Relaxed structures: NiAlPb

In NiAlPb, a fraction x of the Ni atoms was replaced by Pd. Every composition used one cell of 12 atoms with 4 of these sites, and the atoms and the lattice relaxed.

Ni3PdAl4Pb4 (P-43m), relaxed in PBEsol (Quantum ESPRESSO):
{"group": "P-43m", "cell": {"a": 6.097}, "sites": [["Al", "4e", 0.2499, 0.2499, 0.2499], ["Ni", "3c", 0, 0.5, 0.5], ["Pb", "4e", 0.2592, 0.2592, 0.7408], ["Pd", "1a", 0, 0, 0]]}

NiPdAl2Pb2 (P-4m2), relaxed in r2SCAN (VASP):
{"group": "P-4m2", "cell": {"a": 4.36, "c": 6.253}, "sites": [["Al", "2g", 0, 0.5, 0.7504], ["Ni", "1a", 0, 0, 0], ["Pb", "2g", 0, 0.5, 0.2296], ["Pd", "1c", 0.5, 0.5, 0.5]]}

NiPdAl2Pb2 (P-4m2), relaxed in PBEsol (Quantum ESPRESSO):
{"group": "P-4m2", "cell": {"a": 4.342, "c": 6.213}, "sites": [["Al", "2g", 0, 0.5, 0.7494], ["Ni", "1a", 0, 0, 0], ["Pb", "2g", 0, 0.5, 0.23], ["Pd", "1c", 0.5, 0.5, 0.5]]}

NiPd3Al4Pb4 (P-43m), relaxed in PBEsol (Quantum ESPRESSO):
{"group": "P-43m", "cell": {"a": 6.231}, "sites": [["Al", "4e", 0.2487, 0.2487, 0.7513], ["Ni", "1b", 0.5, 0.5, 0.5], ["Pb", "4e", 0.2606, 0.2606, 0.2606], ["Pd", "3d", 0, 0, 0.5]]}

PdAlPb (F-43m), relaxed in r2SCAN (VASP):
{"group": "F-43m", "cell": {"a": 6.334}, "sites": [["Al", "4c", 0.25, 0.25, 0.25], ["Pb", "4d", 0.25, 0.25, 0.75], ["Pd", "4a", 0, 0, 0]]}

PdAlPb (F-43m), relaxed in PBEsol (Quantum ESPRESSO):
{"group": "F-43m", "cell": {"a": 6.296}, "sites": [["Al", "4c", 0.25, 0.25, 0.25], ["Pb", "4d", 0.25, 0.25, 0.75], ["Pd", "4a", 0, 0, 0]]}
